Relaxed structures: TaNbP2

In TaNbP2, one P atom in 18 (next to 4 Nb and 2 Ta) was replaced by S or Ge. All runs used one cell of 36 atoms, in which the atoms and the lattice relaxed.

S substituting for P (next to 4 Nb and 2 Ta) in TaNbP2 (Imm2), 1 in 18, relaxed in PBE:
{"group": "Imm2", "cell": {"a": 9.996, "b": 10.01, "c": 11.462}, "sites": [["Nb", "2a", 0, 0, 0.9164], ["Nb", "4c", 0.1666, 0.5, 0.4168], ["Nb", "4d", 0, 0.3331, 0.9169], ["Nb", "8e", 0.1667, 0.1665, 0.4168], ["P", "2b", 0, 0.5, 0.5839], ["P", "4c", 0.1659, 0.5, 0.8338], ["P", "4c", 0.1663, 0, 0.0835], ["P", "4d", 0, 0.167, 0.5845], ["P", "4d", 0, 0.3333, 0.3336], ["P", "8e", 0.1666, 0.3329, 0.0839], ["P", "8e", 0.1669, 0.1669, 0.8336], ["S", "2a", 0, 0, 0.3336], ["Ta", "2b", 0, 0.5, 0.1668], ["Ta", "4c", 0.1669, 0, 0.667], ["Ta", "4d", 0, 0.1667, 0.167], ["Ta", "8e", 0.1668, 0.3335, 0.6671]]}

Ge substituting for P (next to 4 Nb and 2 Ta) in TaNbP2 (Imm2), 1 in 18, relaxed in PBE:
{"group": "Imm2", "cell": {"a": 10.005, "b": 10.104, "c": 11.431}, "sites": [["Ge", "2a", 0, 0, 0.3348], ["Nb", "2a", 0, 0, 0.9169], ["Nb", "4c", 0.1668, 0.5, 0.4164], ["Nb", "4d", 0, 0.3338, 0.9162], ["Nb", "8e", 0.1699, 0.1711, 0.4174], ["P", "2b", 0, 0.5, 0.5847], ["P", "4c", 0.1656, 0, 0.0852], ["P", "4c", 0.1685, 0.5, 0.8344], ["P", "4d", 0, 0.1672, 0.5827], ["P", "4d", 0, 0.3334, 0.3338], ["P", "8e", 0.1652, 0.1657, 0.8332], ["P", "8e", 0.1668, 0.3346, 0.0845], ["Ta", "2b", 0, 0.5, 0.1678], ["Ta", "4c", 0.1658, 0, 0.6666], ["Ta", "4d", 0, 0.1704, 0.1644], ["Ta", "8e", 0.167, 0.3336, 0.6672]]}
